Relaxed structures: MoSSe

Sheets with different numbers of (0001) layers were taken from layered MoSSe, stacked as in the bulk. Indices refer to the conventional cell of the ordered crystal (P-3m1). Each sheet stands free in vacuum, and its atoms and in-plane lattice relaxed.

A sheet of MoSSe (P-3m1), 2 layers, relaxed in PBE+D3(BJ) (VASP):
6
Lattice="3.2142 0 0 -1.6071 2.7836 0 0 0 22.3813" pbc="T T F"
Se 0 1.856 6.487
Mo 1.607 0.928 8.199
S 0 1.856 9.731
S 1.607 0.928 12.651
Mo 0 1.856 14.182
Se 1.607 0.928 15.894
